Relaxed structures: Hf4ZrRh

Films of Hf4ZrRh with (110) faces were cut to different thicknesses. Each has the bulk's composition, and bare surfaces. Indices refer to the conventional cell of the ordered crystal (P4/mmm). The in-plane lattice was held at the bulk's, and all atoms relaxed.

Hf4ZrRh (P4/mmm), relaxed in PBEsol (GPAW):
{"group": "P4/mmm", "cell": {"a": 3.209, "c": 11.719}, "sites": [["Hf", "2g", 0, 0, 0.3609], ["Hf", "2h", 0.5, 0.5, 0.1872], ["Rh", "1d", 0.5, 0.5, 0.5], ["Zr", "1a", 0, 0, 0]]}

The (110) surface of Hf4ZrRh (P4/mmm), 4.5 Å film, relaxed in r2SCAN (VASP):
12
Lattice="11.8921 0 0 0 4.5604 0 0 0 15.2695" pbc="T T F"
Zr 0 2.28 6.621
Hf 4.352 2.28 6.553
Hf 7.54 2.28 6.553
Hf 2.208 0 6.699
Rh 5.946 0 6.651
Hf 9.684 0 6.699
Zr 0 0 8.649
Hf 2.208 2.28 8.57
Rh 5.946 2.28 8.619
Hf 9.684 2.28 8.57
Hf 4.352 0 8.716
Hf 7.54 0 8.716

The (110) surface of Hf4ZrRh (P4/mmm), 4.5 Å film, relaxed in PBEsol (GPAW):
12
Lattice="11.7187 0 0 0 4.5389 0 0 0 15.2695" pbc="T T F"
Hf 4.271 2.269 6.538
Hf 7.448 2.269 6.538
Zr 0 2.269 6.622
Hf 2.162 0 6.698
Rh 5.859 0 6.651
Hf 9.557 0 6.698
Zr 0 0 8.647
Hf 2.162 2.269 8.572
Rh 5.859 2.269 8.618
Hf 9.557 2.269 8.572
Hf 4.271 0 8.732
Hf 7.448 0 8.732

The (110) surface of Hf4ZrRh (P4/mmm), 6.8 Å film, relaxed in r2SCAN (VASP):
18
Lattice="11.8921 0 0 0 4.5604 0 0 0 17.5389" pbc="T T F"
Hf 4.384 2.28 6.534
Hf 7.508 2.28 6.534
Rh 5.946 0 6.644
Hf 2.192 0 6.678
Hf 9.7 0 6.678
Zr 0 2.28 6.721
Zr 0 0 8.769
Hf 4.293 0 8.769
Hf 7.599 0 8.769
Hf 2.275 2.28 8.769
Rh 5.946 2.28 8.769
Hf 9.617 2.28 8.769
Zr 0 2.28 10.818
Hf 2.192 0 10.861
Rh 5.946 0 10.895
Hf 9.7 0 10.861
Hf 4.384 2.28 11.005
Hf 7.508 2.28 11.005

The (110) surface of Hf4ZrRh (P4/mmm), 6.8 Å film, relaxed in PBEsol (GPAW):
18
Lattice="11.7187 0 0 0 4.5389 0 0 0 17.5389" pbc="T T F"
Hf 4.297 2.269 6.529
Hf 7.421 2.269 6.529
Rh 5.859 0 6.639
Hf 2.137 0 6.676
Hf 9.582 0 6.676
Zr 0 2.269 6.742
Zr 0 0 8.769
Hf 4.216 0 8.769
Hf 7.503 0 8.769
Hf 2.232 2.269 8.769
Rh 5.859 2.269 8.769
Hf 9.487 2.269 8.769
Zr 0 2.269 10.796
Hf 2.137 0 10.863
Rh 5.859 0 10.9
Hf 9.582 0 10.863
Hf 4.297 2.269 11.01
Hf 7.421 2.269 11.01

The (110) surface of Hf4ZrRh (P4/mmm), 9.1 Å film, relaxed in r2SCAN (VASP):
24
Lattice="11.8921 0 0 0 4.5604 0 0 0 19.8084" pbc="T T F"
Zr 0 2.28 6.549
Hf 4.401 2.28 6.522
Hf 7.491 2.28 6.522
Hf 2.202 0 6.636
Rh 5.946 0 6.648
Hf 9.69 0 6.636
Zr 0 0 8.615
Hf 2.27 2.28 8.646
Hf 9.622 2.28 8.646
Rh 5.946 2.28 8.725
Hf 4.268 0 8.759
Hf 7.624 0 8.759
Hf 4.268 2.28 11.05
Hf 7.624 2.28 11.05
Rh 5.946 0 11.084
Hf 2.27 0 11.163
Hf 9.622 0 11.163
Zr 0 2.28 11.193
Hf 2.202 2.28 13.172
Rh 5.946 2.28 13.16
Hf 9.69 2.28 13.172
Zr 0 0 13.259
Hf 4.401 0 13.286
Hf 7.491 0 13.286

The (110) surface of Hf4ZrRh (P4/mmm), 9.1 Å film, relaxed in PBEsol (GPAW):
24
Lattice="11.7187 0 0 0 4.5389 0 0 0 19.8084" pbc="T T F"
Hf 4.312 2.269 6.523
Hf 7.406 2.269 6.523
Hf 2.146 0 6.647
Rh 5.859 0 6.638
Hf 9.573 0 6.647
Zr 0 2.269 6.591
Zr 0 0 8.651
Hf 2.207 2.269 8.668
Rh 5.859 2.269 8.726
Hf 9.512 2.269 8.668
Hf 4.195 0 8.763
Hf 7.524 0 8.763
Hf 4.195 2.269 11.046
Hf 7.524 2.269 11.046
Hf 2.207 0 11.141
Rh 5.859 0 11.082
Hf 9.512 0 11.141
Zr 0 2.269 11.157
Zr 0 0 13.217
Hf 2.146 2.269 13.161
Rh 5.859 2.269 13.17
Hf 9.573 2.269 13.161
Hf 4.312 0 13.285
Hf 7.406 0 13.285
